Relaxed structures: PtNiSi2

In PtNiSi2, a fraction x of the Si atoms was replaced by Ge. Every composition used one cell of 8 atoms with 4 of these sites, and the atoms and the lattice relaxed.

PtNiGe2 (P4mm), relaxed in PBEsol (VASP):
{"group": "P4mm", "cell": {"a": 3.396, "c": 4.991}, "sites": [["Ge", "1a", 0, 0, 0.8407], ["Ge", "1b", 0.5, 0.5, 0.1698], ["Ni", "1a", 0, 0, 0.3328], ["Pt", "1b", 0.5, 0.5, 0.6566]]}
